Relaxed structures: SiGe

Biaxial strain was applied to SiGe in the (001) plane. Positive strain is tensile. Indices refer to the conventional cell of the ordered crystal (Cm). On the cubic axes of the simpler crystal in which Si and Ge aren't told apart, (001) is of the type {331}. The atoms and the rest of the lattice relaxed, so that the only stress is the imposed one.

SiGe (Cm), relaxed in r2SCAN+rVV10 (VASP):
{"group": "Cm", "cell": {"a": 17.078, "b": 3.923, "c": 7.838, "beta": 103.26}, "sites": [["Ge", "2a", 0.0857, 0, 0.293], ["Ge", "2a", 0.0858, 0, 0.7927], ["Ge", "2a", 0.2509, 0.5, 0.6241], ["Ge", "2a", 0.4135, 0, 0.9579], ["Ge", "2a", 0.4979, 0.5, 0.4984], ["Ge", "2a", 0.4997, 0.5, 0.0004], ["Si", "2a", 0.1683, 0.5, 0.3315], ["Si", "2a", 0.1692, 0.5, 0.8372], ["Si", "2a", 0.2501, 0.5, 0.1263], ["Si", "2a", 0.3308, 0, 0.1693], ["Si", "2a", 0.334, 0, 0.6632], ["Si", "2a", 0.4142, 0, 0.456]]}

SiGe (Cm), +1% biaxial strain in the (001) plane, relaxed in PBE (GPAW):
{"group": "Cm", "cell": {"a": 17.461, "b": 4.011, "c": 7.907, "beta": 103.4}, "sites": [["Ge", "2a", 0.0006, 0, 0.9999], ["Ge", "2a", 0.0026, 0, 0.5024], ["Ge", "2a", 0.0866, 0.5, 0.0415], ["Ge", "2a", 0.2486, 0, 0.3756], ["Ge", "2a", 0.4137, 0.5, 0.2068], ["Ge", "2a", 0.4137, 0.5, 0.7065], ["Si", "2a", 0.0861, 0.5, 0.5442], ["Si", "2a", 0.1662, 0.5, 0.3376], ["Si", "2a", 0.1699, 0.5, 0.8307], ["Si", "2a", 0.2497, 0, 0.8731], ["Si", "2a", 0.3306, 0, 0.1626], ["Si", "2a", 0.3317, 0, 0.6691]]}

SiGe (Cm), +1% biaxial strain in the (001) plane, relaxed in r2SCAN+rVV10 (VASP):
{"group": "Cm", "cell": {"a": 17.246, "b": 3.962, "c": 7.81, "beta": 103.4}, "sites": [["Ge", "2a", 0.0006, 0, 0], ["Ge", "2a", 0.0024, 0, 0.5021], ["Ge", "2a", 0.0861, 0.5, 0.0415], ["Ge", "2a", 0.2487, 0, 0.3755], ["Ge", "2a", 0.414, 0.5, 0.207], ["Ge", "2a", 0.414, 0.5, 0.7065], ["Si", "2a", 0.0856, 0.5, 0.5437], ["Si", "2a", 0.1663, 0.5, 0.3371], ["Si", "2a", 0.1695, 0.5, 0.831], ["Si", "2a", 0.2497, 0, 0.8734], ["Si", "2a", 0.3311, 0, 0.1632], ["Si", "2a", 0.332, 0, 0.6689]]}

SiGe (Cm), +2% biaxial strain in the (001) plane, relaxed in PBE (GPAW):
{"group": "Cm", "cell": {"a": 17.634, "b": 4.051, "c": 7.883, "beta": 103.55}, "sites": [["Ge", "2a", 0.0009, 0, 0.0003], ["Ge", "2a", 0.0029, 0, 0.5029], ["Ge", "2a", 0.0863, 0.5, 0.041], ["Ge", "2a", 0.2483, 0, 0.3753], ["Ge", "2a", 0.4134, 0.5, 0.7061], ["Ge", "2a", 0.4135, 0.5, 0.2065], ["Si", "2a", 0.0859, 0.5, 0.5439], ["Si", "2a", 0.1664, 0.5, 0.3379], ["Si", "2a", 0.1702, 0.5, 0.831], ["Si", "2a", 0.2496, 0, 0.8728], ["Si", "2a", 0.3309, 0, 0.163], ["Si", "2a", 0.3318, 0, 0.6695]]}

SiGe (Cm), +2% biaxial strain in the (001) plane, relaxed in r2SCAN+rVV10 (VASP):
{"group": "Cm", "cell": {"a": 17.417, "b": 4.001, "c": 7.785, "beta": 103.55}, "sites": [["Ge", "2a", 0.0008, 0, 0.0003], ["Ge", "2a", 0.0027, 0, 0.5027], ["Ge", "2a", 0.0858, 0.5, 0.041], ["Ge", "2a", 0.2484, 0, 0.375], ["Ge", "2a", 0.4137, 0.5, 0.7061], ["Ge", "2a", 0.4138, 0.5, 0.2067], ["Si", "2a", 0.0855, 0.5, 0.5435], ["Si", "2a", 0.1665, 0.5, 0.3374], ["Si", "2a", 0.1698, 0.5, 0.8314], ["Si", "2a", 0.2496, 0, 0.8731], ["Si", "2a", 0.3313, 0, 0.1637], ["Si", "2a", 0.3322, 0, 0.6691]]}

SiGe (Cm), +3% biaxial strain in the (001) plane, relaxed in PBE (GPAW):
{"group": "Cm", "cell": {"a": 17.807, "b": 4.091, "c": 7.863, "beta": 103.71}, "sites": [["Ge", "2a", 0.001, 0, 0.0006], ["Ge", "2a", 0.0032, 0, 0.5033], ["Ge", "2a", 0.086, 0.5, 0.0405], ["Ge", "2a", 0.248, 0, 0.3749], ["Ge", "2a", 0.4132, 0.5, 0.7057], ["Ge", "2a", 0.4133, 0.5, 0.2062], ["Si", "2a", 0.0858, 0.5, 0.5436], ["Si", "2a", 0.1666, 0.5, 0.3381], ["Si", "2a", 0.1704, 0.5, 0.8313], ["Si", "2a", 0.2495, 0, 0.8726], ["Si", "2a", 0.331, 0, 0.1634], ["Si", "2a", 0.332, 0, 0.6698]]}

SiGe (Cm), +3% biaxial strain in the (001) plane, relaxed in r2SCAN+rVV10 (VASP):
{"group": "Cm", "cell": {"a": 17.588, "b": 4.041, "c": 7.763, "beta": 103.71}, "sites": [["Ge", "2a", 0.001, 0, 0.0007], ["Ge", "2a", 0.0029, 0, 0.5031], ["Ge", "2a", 0.0856, 0.5, 0.0405], ["Ge", "2a", 0.2481, 0, 0.3747], ["Ge", "2a", 0.4135, 0.5, 0.7057], ["Ge", "2a", 0.4136, 0.5, 0.2064], ["Si", "2a", 0.0853, 0.5, 0.5432], ["Si", "2a", 0.1666, 0.5, 0.3376], ["Si", "2a", 0.17, 0.5, 0.8317], ["Si", "2a", 0.2495, 0, 0.8728], ["Si", "2a", 0.3315, 0, 0.1641], ["Si", "2a", 0.3323, 0, 0.6694]]}

SiGe (Cm), +3% biaxial strain in the (001) plane, other dimensions held, relaxed in PBE (GPAW):
{"group": "Cm", "cell": {"a": 17.807, "b": 4.091, "c": 7.948, "beta": 103.65}, "sites": [["Ge", "2a", 0.0009, 0, 0.0003], ["Ge", "2a", 0.0029, 0, 0.5029], ["Ge", "2a", 0.0863, 0.5, 0.041], ["Ge", "2a", 0.2483, 0, 0.3753], ["Ge", "2a", 0.4134, 0.5, 0.7061], ["Ge", "2a", 0.4134, 0.5, 0.2063], ["Si", "2a", 0.086, 0.5, 0.5438], ["Si", "2a", 0.1664, 0.5, 0.338], ["Si", "2a", 0.1702, 0.5, 0.831], ["Si", "2a", 0.2496, 0, 0.8727], ["Si", "2a", 0.3308, 0, 0.1629], ["Si", "2a", 0.3318, 0, 0.6695]]}

SiGe (Cm), +3% biaxial strain in the (001) plane, other dimensions held, relaxed in r2SCAN+rVV10 (VASP):
{"group": "Cm", "cell": {"a": 17.588, "b": 4.041, "c": 7.851, "beta": 103.6}, "sites": [["Ge", "2a", 0.0008, 0, 0.0004], ["Ge", "2a", 0.0027, 0, 0.5026], ["Ge", "2a", 0.0858, 0.5, 0.041], ["Ge", "2a", 0.2484, 0, 0.3751], ["Ge", "2a", 0.4138, 0.5, 0.7062], ["Ge", "2a", 0.4138, 0.5, 0.2066], ["Si", "2a", 0.0855, 0.5, 0.5434], ["Si", "2a", 0.1665, 0.5, 0.3374], ["Si", "2a", 0.1697, 0.5, 0.8314], ["Si", "2a", 0.2496, 0, 0.873], ["Si", "2a", 0.3313, 0, 0.1636], ["Si", "2a", 0.3321, 0, 0.6692]]}
